Relaxed structures: HfTiCu

Films of HfTiCu with (110) faces were cut to different thicknesses. Each has the bulk's composition, and bare surfaces. Indices refer to the conventional cell of the ordered crystal (P4/nmm). The in-plane lattice was held at the bulk's, and all atoms relaxed.

HfTiCu (P4/nmm), relaxed in r2SCAN+rVV10:
{"group": "P4/nmm", "origin": 2, "cell": {"a": 3.061, "c": 10.664}, "sites": [["Cu", "2c", 0.25, 0.25, 0.2761], ["Hf", "2c", 0.25, 0.25, 0.8985], ["Ti", "2c", 0.25, 0.25, 0.5823]]}

The (110) surface of HfTiCu (P4/nmm), 4.3 Å film, relaxed in r2SCAN:
12
Lattice="10.7016 0 0 0 4.3441 0 0 0 15.1575" pbc="T T F"
Hf 1.073 1.086 6.548
Hf 9.629 3.258 6.548
Ti 4.446 1.086 6.653
Cu 7.856 1.086 6.685
Cu 2.845 3.258 6.685
Ti 6.256 3.258 6.653
Cu 2.845 1.086 8.472
Ti 6.256 1.086 8.505
Ti 4.446 3.258 8.505
Cu 7.856 3.258 8.472
Hf 9.629 1.086 8.609
Hf 1.073 3.258 8.609

The (110) surface of HfTiCu (P4/nmm), 4.3 Å film, relaxed in PBEsol:
12
Lattice="10.5781 0 0 0 4.3163 0 0 0 15.1575" pbc="T T F"
Hf 1.068 1.079 6.557
Hf 9.511 3.237 6.557
Ti 4.404 1.079 6.651
Cu 7.745 1.079 6.66
Cu 2.833 3.237 6.66
Ti 6.174 3.237 6.651
Cu 2.833 1.079 8.498
Ti 6.174 1.079 8.506
Ti 4.404 3.237 8.506
Cu 7.745 3.237 8.498
Hf 9.511 1.079 8.6
Hf 1.068 3.237 8.6

The (110) surface of HfTiCu (P4/nmm), 4.3 Å film, relaxed in r2SCAN+rVV10:
12
Lattice="10.6635 0 0 0 4.3287 0 0 0 15.1575" pbc="T T F"
Hf 1.072 1.082 6.546
Hf 9.592 3.247 6.546
Ti 4.43 1.082 6.646
Ti 6.233 3.247 6.646
Cu 7.825 1.082 6.685
Cu 2.839 3.247 6.685
Cu 2.839 1.082 8.472
Ti 6.233 1.082 8.511
Ti 4.43 3.247 8.511
Cu 7.825 3.247 8.472
Hf 9.592 1.082 8.611
Hf 1.072 3.247 8.611

The (110) surface of HfTiCu (P4/nmm), 6.5 Å film, relaxed in r2SCAN:
18
Lattice="10.7016 0 0 0 4.3441 0 0 0 17.315" pbc="T T F"
Hf 1.143 1.086 6.479
Hf 9.559 3.258 6.479
Ti 4.395 1.086 6.625
Ti 6.307 3.258 6.625
Cu 7.796 1.086 6.655
Cu 2.905 3.258 6.655
Cu 2.835 1.086 8.657
Ti 6.237 1.086 8.657
Hf 9.659 1.086 8.657
Hf 1.042 3.258 8.657
Ti 4.465 3.258 8.657
Cu 7.867 3.258 8.657
Ti 4.395 1.086 10.69
Cu 7.796 1.086 10.66
Cu 2.905 3.258 10.66
Ti 6.307 3.258 10.69
Hf 1.143 1.086 10.836
Hf 9.559 3.258 10.836

The (110) surface of HfTiCu (P4/nmm), 6.5 Å film, relaxed in PBEsol:
18
Lattice="10.5781 0 0 0 4.3163 0 0 0 17.315" pbc="T T F"
Hf 1.129 1.079 6.496
Hf 9.449 3.237 6.496
Ti 4.359 1.079 6.623
Ti 6.219 3.237 6.623
Cu 7.69 1.079 6.661
Cu 2.888 3.237 6.661
Cu 2.829 1.079 8.657
Ti 6.15 1.079 8.657
Hf 9.54 1.079 8.657
Hf 1.038 3.237 8.657
Ti 4.429 3.237 8.657
Cu 7.749 3.237 8.657
Ti 4.359 1.079 10.692
Cu 7.69 1.079 10.654
Cu 2.888 3.237 10.654
Ti 6.219 3.237 10.692
Hf 1.129 1.079 10.819
Hf 9.449 3.237 10.819

The (110) surface of HfTiCu (P4/nmm), 6.5 Å film, relaxed in r2SCAN+rVV10:
18
Lattice="10.6635 0 0 0 4.3287 0 0 0 17.315" pbc="T T F"
Hf 1.141 1.082 6.479
Hf 9.523 3.247 6.479
Ti 4.379 1.082 6.621
Ti 6.284 3.247 6.621
Cu 7.768 1.082 6.66
Cu 2.895 3.247 6.66
Cu 2.83 1.082 8.657
Ti 6.213 1.082 8.657
Hf 9.624 1.082 8.657
Hf 1.039 3.247 8.657
Ti 4.45 3.247 8.657
Cu 7.834 3.247 8.657
Ti 4.379 1.082 10.694
Cu 7.768 1.082 10.655
Cu 2.895 3.247 10.655
Ti 6.284 3.247 10.694
Hf 1.141 1.082 10.836
Hf 9.523 3.247 10.836

The (110) surface of HfTiCu (P4/nmm), 8.6 Å film, relaxed in r2SCAN:
24
Lattice="10.7016 0 0 0 4.3441 0 0 0 19.4725" pbc="T T F"
Hf 1.162 1.086 6.411
Hf 9.54 3.258 6.411
Cu 7.735 1.086 6.647
Cu 2.967 3.258 6.647
Ti 4.434 1.086 6.722
Ti 6.268 3.258 6.722
Hf 9.677 1.086 8.547
Hf 1.025 3.258 8.547
Cu 2.752 1.086 8.594
Cu 7.95 3.258 8.594
Ti 6.276 1.086 8.721
Ti 4.426 3.258 8.721
Ti 4.426 1.086 10.751
Ti 6.276 3.258 10.751
Hf 1.025 1.086 10.925
Cu 7.95 1.086 10.879
Cu 2.752 3.258 10.879
Hf 9.677 3.258 10.925
Cu 2.967 1.086 12.825
Ti 6.268 1.086 12.75
Ti 4.434 3.258 12.75
Cu 7.735 3.258 12.825
Hf 9.54 1.086 13.062
Hf 1.162 3.258 13.062

The (110) surface of HfTiCu (P4/nmm), 8.6 Å film, relaxed in PBEsol:
24
Lattice="10.5781 0 0 0 4.3163 0 0 0 19.4725" pbc="T T F"
Hf 1.144 1.079 6.444
Hf 9.434 3.237 6.444
Ti 4.402 1.079 6.718
Cu 7.635 1.079 6.661
Cu 2.943 3.237 6.661
Ti 6.176 3.237 6.718
Cu 2.748 1.079 8.626
Hf 9.561 1.079 8.56
Hf 1.017 3.237 8.56
Cu 7.83 3.237 8.626
Ti 6.192 1.079 8.719
Ti 4.386 3.237 8.719
Ti 4.386 1.079 10.753
Cu 7.83 1.079 10.846
Cu 2.748 3.237 10.846
Ti 6.192 3.237 10.753
Hf 1.017 1.079 10.912
Hf 9.561 3.237 10.912
Cu 2.943 1.079 12.812
Ti 6.176 1.079 12.754
Ti 4.402 3.237 12.754
Cu 7.635 3.237 12.812
Hf 9.434 1.079 13.029
Hf 1.144 3.237 13.029

The (110) surface of HfTiCu (P4/nmm), 8.6 Å film, relaxed in r2SCAN+rVV10:
24
Lattice="10.6635 0 0 0 4.3287 0 0 0 19.4725" pbc="T T F"
Hf 1.158 1.082 6.423
Hf 9.505 3.247 6.423
Ti 4.418 1.082 6.711
Cu 7.709 1.082 6.656
Cu 2.954 3.247 6.656
Ti 6.245 3.247 6.711
Cu 2.755 1.082 8.602
Hf 9.639 1.082 8.558
Hf 1.024 3.247 8.558
Cu 7.908 3.247 8.602
Ti 6.25 1.082 8.72
Ti 4.413 3.247 8.72
Ti 4.413 1.082 10.753
Ti 6.25 3.247 10.753
Hf 1.024 1.082 10.915
Cu 7.908 1.082 10.87
Cu 2.755 3.247 10.87
Hf 9.639 3.247 10.915
Cu 2.954 1.082 12.816
Ti 6.245 1.082 12.761
Ti 4.418 3.247 12.761
Cu 7.709 3.247 12.816
Hf 9.505 1.082 13.05
Hf 1.158 3.247 13.05

The (110) surface of HfTiCu (P4/nmm), 10.8 Å film, relaxed in r2SCAN:
30
Lattice="10.7016 0 0 0 4.3441 0 0 0 21.63" pbc="T T F"
Hf 1.172 1.086 6.437
Hf 9.53 3.258 6.437
Cu 7.714 1.086 6.641
Cu 2.988 3.258 6.641
Ti 4.438 1.086 6.653
Ti 6.264 3.258 6.653
Cu 2.867 1.086 8.615
Hf 9.651 1.086 8.561
Hf 1.05 3.258 8.561
Cu 7.835 3.258 8.615
Ti 6.242 1.086 8.714
Ti 4.459 3.258 8.714
Hf 1.057 1.086 10.815
Ti 4.426 1.086 10.815
Cu 7.876 1.086 10.815
Cu 2.826 3.258 10.815
Ti 6.275 3.258 10.815
Hf 9.644 3.258 10.815
Ti 6.242 1.086 12.916
Ti 4.459 3.258 12.916
Cu 2.867 1.086 13.015
Cu 7.835 3.258 13.015
Hf 9.651 1.086 13.069
Hf 1.05 3.258 13.069
Ti 4.438 1.086 14.977
Cu 7.714 1.086 14.989
Cu 2.988 3.258 14.989
Ti 6.264 3.258 14.977
Hf 1.172 1.086 15.193
Hf 9.53 3.258 15.193

The (110) surface of HfTiCu (P4/nmm), 10.8 Å film, relaxed in PBEsol:
30
Lattice="10.5781 0 0 0 4.3163 0 0 0 21.63" pbc="T T F"
Hf 1.151 1.079 6.469
Hf 9.427 3.237 6.469
Ti 4.395 1.079 6.669
Cu 7.623 1.079 6.657
Cu 2.955 3.237 6.657
Ti 6.183 3.237 6.669
Hf 9.535 1.079 8.579
Hf 1.043 3.237 8.579
Cu 2.848 1.079 8.65
Ti 6.162 1.079 8.717
Ti 4.416 3.237 8.717
Cu 7.73 3.237 8.65
Hf 1.046 1.079 10.815
Ti 4.382 1.079 10.815
Cu 7.767 1.079 10.815
Cu 2.811 3.237 10.815
Ti 6.196 3.237 10.815
Hf 9.532 3.237 10.815
Ti 6.162 1.079 12.913
Ti 4.416 3.237 12.913
Cu 2.848 1.079 12.98
Cu 7.73 3.237 12.98
Hf 9.535 1.079 13.051
Hf 1.043 3.237 13.051
Ti 4.395 1.079 14.961
Cu 7.623 1.079 14.973
Cu 2.955 3.237 14.973
Ti 6.183 3.237 14.961
Hf 1.151 1.079 15.161
Hf 9.427 3.237 15.161

The (110) surface of HfTiCu (P4/nmm), 10.8 Å film, relaxed in r2SCAN+rVV10:
30
Lattice="10.6635 0 0 0 4.3287 0 0 0 21.63" pbc="T T F"
Hf 1.168 1.082 6.448
Hf 9.495 3.247 6.448
Ti 4.42 1.082 6.655
Cu 7.69 1.082 6.652
Cu 2.974 3.247 6.652
Ti 6.243 3.247 6.655
Cu 2.86 1.082 8.624
Hf 9.616 1.082 8.571
Hf 1.048 3.247 8.571
Cu 7.804 3.247 8.624
Ti 6.22 1.082 8.718
Ti 4.444 3.247 8.718
Hf 1.056 1.082 10.815
Ti 4.41 1.082 10.815
Cu 7.844 1.082 10.815
Cu 2.82 3.247 10.815
Ti 6.253 3.247 10.815
Hf 9.607 3.247 10.815
Ti 6.22 1.082 12.912
Ti 4.444 3.247 12.912
Cu 2.86 1.082 13.006
Cu 7.804 3.247 13.006
Hf 9.616 1.082 13.059
Hf 1.048 3.247 13.059
Ti 4.42 1.082 14.975
Cu 7.69 1.082 14.978
Cu 2.974 3.247 14.978
Ti 6.243 3.247 14.975
Hf 1.168 1.082 15.182
Hf 9.495 3.247 15.182
